Computed properties of Hg4Pd5 (I4/mmm)

Hg4Pd5 was modelled from Au4Ag5 (I4/mmm) by replacing Au by Hg, then replacing Ag by Pd.

VASP relaxed the cell in r2SCAN, with PBE PAW potentials (Pd, Hg), a 450 eV cutoff, Gaussian smearing of 0.1 eV. That geometry also served for OFR2 (VASP). A copy was also relaxed with PBEsol (VASP) and the machine-learned potential MACE-MPA-0.

Computing times, on virtual CPUs of a shared Intel Xeon server
Method | k-points | One run
r2SCAN (VASP) | 9×9×9 | not given
r2SCAN (GPAW) | 9×9×9 | 20 min on 8 CPUs
PBEsol (VASP) | 9×9×9 | not given
OFR2 (VASP) | 9×9×9 | not given
MACE-MPA-0 | n/a | under 1 s on 1 CPU
One run is the wall time to compute the 9-atom cell from scratch, at fixed geometry with those k-points, plus any analysis of its bands, orbitals and charges, which differs between methods.

OFR2 is an orbital-free form of r2SCAN, made for metals, which takes the density's Laplacian in place of the kinetic energy density. The density of states is a broadened average over interpolated bands, and can be 20% or more from the value at the Fermi level itself.

{"space_group": "I4/mmm (No. 139)", "abc_angstrom": [8.666, 8.666, 4.233], "angles": [90, 90, 90], "sites": [["Pd", "2a", 0, 0, 0], ["Pd", "8h", 0.3336, 0.3336, 0], ["Hg", "8i", 0, 0.3136, 0]]}

At 0 K, MACE-MPA-0 finds no imaginary vibration in a supercell of 72 atoms.

Property | r2SCAN | PBEsol | MACE-MPA-0 | OFR2
Formation energy (eV/atom) | −0.132 | −0.153 | −0.122 | n/a
Volume per atom (Å³) | 17.66 | 17.00 | 18.14 | n/a
Bulk modulus (GPa) | n/a | n/a | 95 | n/a
Density of states within 0.4 eV of E_F (states/eV per atom) | 0.42 | 0.46 | n/a | 0.47

It has no band gap in r2SCAN, and the states at the Fermi level are mainly Pd d.